Relaxed structures: VB2

One point defect at a time was put into VB2: B vacancy; V vacancy; N interstitial. The perfect cell has 24 atoms. Its lattice was held, and the atoms relaxed.

A neutral B vacancy in VB2 (P6/mmm), 24-atom cell, relaxed in r2SCAN (VASP):
{"group": "P-6m2", "cell": {"a": 5.974, "c": 6.036}, "sites": [["B", "1b", 0, 0, 0.5], ["B", "1e", "2/3", "1/3", 0], ["B", "1f", "2/3", "1/3", 0.5], ["B", "3j", 0.0008, 0.5004, 0], ["B", "3j", 0.1624, 0.3249, 0], ["B", "3k", 0.0007, 0.5004, 0.5], ["B", "3k", 0.1665, 0.3331, 0.5], ["V", "2h", "1/3", "2/3", 0.2481], ["V", "6n", 0.3326, 0.1663, 0.249]]}

A neutral B vacancy in VB2 (P6/mmm), 24-atom cell, relaxed in PBE (VASP):
{"group": "P-6m2", "cell": {"a": 5.992, "c": 6.058}, "sites": [["B", "1b", 0, 0, 0.5], ["B", "1e", "2/3", "1/3", 0], ["B", "1f", "2/3", "1/3", 0.5], ["B", "3j", 0.0006, 0.5003, 0], ["B", "3j", 0.1628, 0.3257, 0], ["B", "3k", 0.0005, 0.5003, 0.5], ["B", "3k", 0.1665, 0.333, 0.5], ["V", "2h", "1/3", "2/3", 0.2482], ["V", "6n", 0.3323, 0.1662, 0.2489]]}

A neutral V vacancy in VB2 (P6/mmm), 24-atom cell, relaxed in r2SCAN (VASP):
{"group": "P6/mmm", "cell": {"a": 5.974, "c": 6.036}, "sites": [["B", "4h", "1/3", "2/3", 0.2502], ["B", "12o", 0.1652, 0.3304, 0.2452], ["V", "1b", 0, 0, 0.5], ["V", "3f", 0, 0.5, 0], ["V", "3g", 0, 0.5, 0.5]]}

A neutral V vacancy in VB2 (P6/mmm), 24-atom cell, relaxed in PBE (VASP):
{"group": "P6/mmm", "cell": {"a": 5.992, "c": 6.058}, "sites": [["B", "4h", "1/3", "2/3", 0.2504], ["B", "12o", 0.1652, 0.3303, 0.2449], ["V", "1b", 0, 0, 0.5], ["V", "3f", 0, 0.5, 0], ["V", "3g", 0, 0.5, 0.5]]}

A neutral N interstitial in VB2 (P6/mmm), 24-atom cell, relaxed in r2SCAN (VASP):
{"group": "P-6m2", "cell": {"a": 5.974, "c": 6.036}, "sites": [["B", "2g", 0, 0, 0.2538], ["B", "2h", "1/3", "2/3", 0.238], ["B", "6n", 0.0003, 0.5002, 0.2471], ["B", "6n", 0.3452, 0.1726, 0.2364], ["N", "1b", 0, 0, 0.5], ["V", "1e", "2/3", "1/3", 0], ["V", "1f", "2/3", "1/3", 0.5], ["V", "3j", 0.1603, 0.3206, 0], ["V", "3k", 0.1844, 0.3687, 0.5]]}

A neutral N interstitial in VB2 (P6/mmm), 24-atom cell, relaxed in PBE (VASP):
{"group": "P-6m2", "cell": {"a": 5.992, "c": 6.058}, "sites": [["B", "2g", 0, 0, 0.2536], ["B", "2h", "1/3", "2/3", 0.2382], ["B", "6n", 0.0003, 0.5002, 0.2469], ["B", "6n", 0.345, 0.1725, 0.2369], ["N", "1b", 0, 0, 0.5], ["V", "1e", "2/3", "1/3", 0], ["V", "1f", "2/3", "1/3", 0.5], ["V", "3j", 0.1606, 0.3212, 0], ["V", "3k", 0.1842, 0.3685, 0.5]]}
